Relaxed structures: Nb6InGa

A uniaxial stress strained Nb6InGa along [111]. Positive strain is tensile. The atoms and the rest of the lattice relaxed, so that the only stress is the imposed one.

Nb6InGa (Pm-3), -1.2% uniaxial strain along [111], relaxed in r2SCAN (VASP) (doubtful: the cells may differ in a second way, such as a distortion that only some of them made, so their differences needn't come from the stated change):
{"group": "R-3", "cell": {"a": 7.437, "c": 8.954}, "sites": [["Ga", "3a", 0, 0, 0], ["In", "3b", 0, 0, 0.5], ["Nb", "18f", 0.0001, 0.7507, 0.7566]]}

Nb6InGa (Pm-3), -1.2% uniaxial strain along [111], relaxed in PBEsol (VASP) (doubtful: the cells may differ in a second way, such as a distortion that only some of them made, so their differences needn't come from the stated change):
{"group": "R-3", "cell": {"a": 7.374, "c": 8.878}, "sites": [["Ga", "3a", 0, 0, 0], ["In", "3b", 0, 0, 0.5], ["Nb", "18f", 0.0018, 0.7506, 0.7552]]}

Nb6InGa (Pm-3), +1.2% uniaxial strain along [111], relaxed in r2SCAN (VASP) (doubtful: the cells may differ in a second way, such as a distortion that only some of them made, so their differences needn't come from the stated change):
{"group": "R-3", "cell": {"a": 7.365, "c": 9.172}, "sites": [["Ga", "3a", 0, 0, 0], ["In", "3b", 0, 0, 0.5], ["Nb", "18f", 0.0007, 0.2456, 0.7561]]}

Nb6InGa (Pm-3), +1.2% uniaxial strain along [111], relaxed in PBEsol (VASP) (doubtful: the cells may differ in a second way, such as a distortion that only some of them made, so their differences needn't come from the stated change):
{"group": "R-3", "cell": {"a": 7.303, "c": 9.094}, "sites": [["Ga", "3a", 0, 0, 0], ["In", "3b", 0, 0, 0.5], ["Nb", "18f", 0.0013, 0.2463, 0.7555]]}

Nb6InGa (Pm-3), +2.4% uniaxial strain along [111], relaxed in r2SCAN (VASP) (doubtful: the cells may differ in a second way, such as a distortion that only some of them made, so their differences needn't come from the stated change):
{"group": "R-3", "cell": {"a": 7.333, "c": 9.281}, "sites": [["Ga", "3a", 0, 0, 0], ["In", "3b", 0, 0, 0.5], ["Nb", "18f", 0.0016, 0.2448, 0.7552]]}

Nb6InGa (Pm-3), +2.4% uniaxial strain along [111], relaxed in PBEsol (VASP) (doubtful: the cells may differ in a second way, such as a distortion that only some of them made, so their differences needn't come from the stated change):
{"group": "R-3", "cell": {"a": 7.27, "c": 9.202}, "sites": [["Ga", "3a", 0, 0, 0], ["In", "3b", 0, 0, 0.5], ["Nb", "18f", 0.0021, 0.2453, 0.7547]]}

Nb6InGa (Pm-3), +2.4% uniaxial strain along [111], other dimensions held, relaxed in r2SCAN (VASP) (doubtful: the cells may differ in a second way, such as a distortion that only some of them made, so their differences needn't come from the stated change):
{"group": "R-3", "cell": {"a": 7.4, "c": 9.281}, "sites": [["Ga", "3a", 0, 0, 0], ["In", "3b", 0, 0, 0.5], ["Nb", "18f", 0.0007, 0.2447, 0.7561]]}

Nb6InGa (Pm-3), +2.4% uniaxial strain along [111], other dimensions held, relaxed in PBEsol (VASP) (doubtful: the cells may differ in a second way, such as a distortion that only some of them made, so their differences needn't come from the stated change):
{"group": "R-3", "cell": {"a": 7.337, "c": 9.202}, "sites": [["Ga", "3a", 0, 0, 0], ["In", "3b", 0, 0, 0.5], ["Nb", "18f", 0.0013, 0.2453, 0.7555]]}
